Relaxed structures: BiI

The amount of Te in BiI was varied, by putting it in place of one I atom (site 1 of 2) in cells of 24, 16 and 8 atoms. In each cell the atoms and the lattice relaxed.

BiI (C2/m), relaxed in r2SCAN+rVV10 (VASP):
{"group": "C2/m", "cell": {"a": 14.824, "b": 4.371, "c": 10.586, "beta": 108.49}, "sites": [["Bi", "4i", 0.1768, 0, 0.9892], ["Bi", "4i", 0.2064, 0, 0.2895], ["I", "4i", 0.0489, 0.5, 0.2258], ["I", "4i", 0.1357, 0, 0.6194]]}

Te substituting for I (site 1 of 2) in BiI (C2/m), 8.33% Te, relaxed in r2SCAN+D3(BJ) (our DFT code):
24
Lattice="7.2892 -6.5604 -0.1597 -7.2892 -6.5604 0.1597 3.0683 0 -10.2572" pbc="T T T"
Bi 7.719 -6.56 -10.331
Bi 0.443 -8.746 -10.021
Bi 0.443 -4.375 -10.021
I 2.958 -10.932 -8.025
I 2.933 -6.56 -7.976
I 2.958 -2.189 -8.025
Bi 5.073 -8.737 -7.449
Bi 5.073 -4.383 -7.449
Bi -2.22 -6.56 -7.262
I 7.083 -6.56 -6.464
I -0.25 -8.754 -6.234
I -0.25 -4.367 -6.234
I 3.255 -8.71 -4.053
I 3.255 -4.411 -4.053
I -3.983 -6.56 -3.825
Bi 5.168 -6.56 -3.105
Bi -1.86 -8.619 -2.734
Bi -1.86 -4.502 -2.734
I 0.101 -10.938 -2.235
I 0.101 -2.183 -2.235
Te 0.146 -6.56 -2.143
Bi 2.597 -8.744 -0.226
Bi 2.597 -4.376 -0.226
Bi -4.662 -6.56 -0.027

Te substituting for I (site 1 of 2) in BiI (C2/m), 8.33% Te, relaxed in PBE+D3(BJ) (our DFT code):
24
Lattice="7.193 -6.5365 -0.2152 -7.193 -6.5365 0.2152 3.109 0 -10.1104" pbc="T T T"
Bi 7.727 -6.536 -10.166
Bi 0.53 -8.718 -9.812
Bi 0.53 -4.355 -9.812
I 2.914 -10.889 -7.938
I 2.879 -6.536 -7.878
I 2.914 -2.184 -7.938
Bi 5.038 -8.702 -7.359
Bi 5.038 -4.371 -7.359
Bi -2.159 -6.536 -7.121
I 7.061 -6.536 -6.361
I -0.184 -8.722 -6.077
I -0.184 -4.351 -6.077
I 3.236 -8.7 -4.051
I 3.236 -4.373 -4.051
I -3.916 -6.536 -3.777
Bi 5.16 -6.536 -3.095
Bi -1.793 -8.592 -2.678
Bi -1.793 -4.481 -2.678
I 0.184 -10.909 -2.192
I 0.184 -2.164 -2.192
Te 0.251 -6.536 -2.089
Bi 2.539 -8.7 -0.291
Bi 2.539 -4.373 -0.291
Bi -4.622 -6.536 -0.04

Te substituting for I (site 1 of 2) in BiI (C2/m), 12.5% Te, relaxed in r2SCAN+D3(BJ) (our DFT code):
16
Lattice="7.1968 2.1943 -0.0627 0.0039 8.7649 0.0014 4.299 -2.1877 10.0884" pbc="T T T"
Bi 4.628 2.215 0.107
Bi 4.595 6.551 0.103
I 7.059 4.385 2.203
I 7.073 8.767 2.153
Bi 1.974 0 2.794
Bi 1.952 4.382 2.907
I 3.959 2.187 3.858
I 3.961 6.575 3.851
I 7.493 6.605 6.078
I 7.511 2.185 6.164
Bi 9.61 4.274 7.209
Bi 9.625 8.884 7.209
Te 4.41 0.01 7.927
I 4.424 4.378 7.854
Bi 6.84 2.174 9.948
Bi 6.881 6.601 9.853

Te substituting for I (site 1 of 2) in BiI (C2/m), 12.5% Te, relaxed in PBE+D3(BJ) (our DFT code):
16
Lattice="7.0596 2.1935 -0.0989 0.0038 8.7615 -0.0036 4.1664 -2.1926 9.9034" pbc="T T T"
Bi 4.567 2.221 0.118
Bi 4.525 6.545 0.114
I 6.866 8.762 2.044
I 6.848 4.387 2.121
Bi 1.901 0.001 2.751
Bi 1.883 4.382 2.858
I 3.896 2.185 3.81
I 3.902 6.579 3.801
I 7.292 6.603 5.932
I 7.296 2.167 5.985
Bi 9.406 4.263 7.026
Bi 9.427 8.871 7.021
I 4.357 4.367 7.705
Te 4.368 0.005 7.806
Bi 6.679 6.599 9.611
Bi 6.625 2.162 9.703

Te substituting for I (site 1 of 2) in BiI (C2/m), 25% Te, relaxed in r2SCAN+D3(BJ) (our DFT code):
8
Lattice="0 -4.3462 0 -7.1347 2.1731 -0.0232 2.7543 0 -10.0548" pbc="T T T"
Bi 0.141 0 -9.852
I -4.574 0 -7.851
Bi -2.489 -2.173 -7.219
I -0.491 0 -6.172
I -3.927 -2.173 -4.05
Bi -1.722 0 -2.743
Te 0.182 -2.173 -2.172
Bi -4.641 -2.173 -0.254

Te substituting for I (site 1 of 2) in BiI (C2/m), 25% Te, relaxed in PBE+D3(BJ) (our DFT code):
8
Lattice="0 -4.3625 0 -6.9514 2.1812 -0.0559 2.6369 0 -9.8959" pbc="T T T"
Bi 0.152 0 -9.683
I -4.524 0 -7.761
Bi -2.443 -2.181 -7.144
I -0.449 0 -6.064
I -3.93 -2.181 -3.979
Bi -1.707 0 -2.789
Te 0.159 -2.181 -2.04
Bi -4.516 -2.181 -0.349

Te substituting for I (site 1 of 2) in BiI (C2/m), 25% Te, relaxed in r2SCAN+rVV10 (VASP):
8
Lattice="0 -4.3518 0 -7.1193 2.1759 -0.0244 2.7466 0 -10.0422" pbc="T T T"
Bi 0.149 0 -9.834
I -4.568 0 -7.842
Bi -2.482 -2.176 -7.211
I -0.484 0 -6.161
I -3.927 -2.176 -4.041
Bi -1.726 0 -2.752
Te 0.183 -2.176 -2.16
Bi -4.635 -2.176 -0.266
